Relaxed structures: SnSi3Ge4

The Si and Sn atoms of SnSi3Ge4 were arranged in different patterns on the sites that they share. All patterns used one cell of 16 atoms with 8 of these sites, and the atoms and the lattice relaxed.

SnSi3Ge4 (I212121), relaxed in r2SCAN:
{"group": "I2_12_12_1", "cell": {"a": 5.681, "b": 5.692, "c": 22.702}, "sites": [["Ge", "4a", 0.2401, 0.5, 0.75], ["Ge", "4b", 0.25, 0.4682, 0.5], ["Ge", "8d", 0.2307, 0.0088, 0.3696], ["Si", "4c", 0, 0.25, 0.1921], ["Si", "4c", 0, 0.25, 0.4347], ["Si", "4c", 0, 0.25, 0.6878], ["Sn", "4c", 0, 0.25, 0.9355]]}

SnSi3Ge4 (I-42m), relaxed in r2SCAN:
{"group": "I-42m", "cell": {"a": 5.685, "c": 22.699}, "sites": [["Ge", "8i", 0.2293, 0.2293, 0.3095], ["Ge", "8i", 0.2414, 0.2414, 0.5597], ["Si", "4c", 0, 0.5, 0], ["Si", "4d", 0, 0.5, 0.25], ["Si", "4e", 0, 0, 0.3773], ["Sn", "4e", 0, 0, 0.128]]}

SnSi3Ge4 (I-42m), relaxed in PBEsol:
{"group": "I-42m", "cell": {"a": 5.677, "c": 22.656}, "sites": [["Ge", "8i", 0.228, 0.228, 0.3094], ["Ge", "8i", 0.2419, 0.2419, 0.5597], ["Si", "4c", 0, 0.5, 0], ["Si", "4d", 0, 0.5, 0.25], ["Si", "4e", 0, 0, 0.3778], ["Sn", "4e", 0, 0, 0.1286]]}

SnSi3Ge4 (P-4m2), relaxed in r2SCAN:
{"group": "P-4m2", "cell": {"a": 4.013, "c": 11.423}, "sites": [["Ge", "2g", 0, 0.5, 0.3806], ["Ge", "2g", 0, 0.5, 0.8567], ["Si", "1d", 0, 0, 0.5], ["Si", "2f", 0.5, 0.5, 0.2609], ["Sn", "1a", 0, 0, 0]]}

SnSi3Ge4 (P-4m2), relaxed in PBEsol:
{"group": "P-4m2", "cell": {"a": 4.009, "c": 11.401}, "sites": [["Ge", "2g", 0, 0.5, 0.3806], ["Ge", "2g", 0, 0.5, 0.8566], ["Si", "1d", 0, 0, 0.5], ["Si", "2f", 0.5, 0.5, 0.261], ["Sn", "1a", 0, 0, 0]]}
